Monoclinic ScInAl2N4 from first principles

The starting structure is that of ScN (Fm-3m), with 1/2 of the Sc replaced by Al and 1/4 of the Sc replaced by In in one ordered arrangement.

VASP relaxed the cell in PBE, with PBE PAW potentials (N, Al, Sc_sv, In_d), a 520 eV cutoff, Gaussian smearing of 0.02 eV. That geometry also served for G0W0@PBE (VASP) and LAK (VASP). A copy was also relaxed with the machine-learned potential PET-OMat-S.

Computing times, on virtual CPUs of a shared server
Method | k-points | One run
PBE (VASP) | 5×8×5 | 4.4 min on 1 CPU
LAK (VASP) | 5×8×5 | 6.4 min on 2 CPUs
HSE06 (VASP) | 3×4×3 | 23 min on 2 CPUs
G0W0@PBE (VASP) | 2×4×2 | 15 min on 8 CPUs
PET-OMat-S | n/a | under 1 s on 1 CPU
One run is the wall time to compute the 8-atom cell from scratch, at fixed geometry with those k-points, plus any analysis of its bands, orbitals and charges, which differs between methods.

The G0W0@PBE gap is rough, as its k-mesh is coarse.

The crystal is monoclinic (P2/m). Its primitive cell in POSCAR format:
ScInAl2N4
1.0
5.2928 0 0
0 3.0844 0
-1.7636 0 5.0717
N Al Sc In
4 2 1 1
Direct
0.7478 0 0.227
0.7626 0.5 0.784
0.2522 0 0.773
0.2374 0.5 0.216
0 0 0
0.5 0.5 0
0 0.5 0.5
0.5 0 0.5

Sc has 6 N at 2.24 to 2.27 Å; Al has 6 N at 2.08 to 2.13 Å; In has 6 N at 2.27 to 2.29 Å.

Property | Method and value
Band gap (eV) | PBE gives 1.86, G0W0@PBE gives 2.79, LAK gives 2.50
Formation energy (eV/atom) | PBE gives −0.891, PET-OMat-S gives −0.944
Volume per atom (Å³) | PBE gives 10.35, PET-OMat-S gives 10.32
Bulk modulus (GPa) | PET-OMat-S gives 198

In PBE the valence edge is mainly N p; the conduction edge is mainly Sc d.

At 0 K, PET-OMat-S finds no imaginary vibration in a supercell of 64 atoms.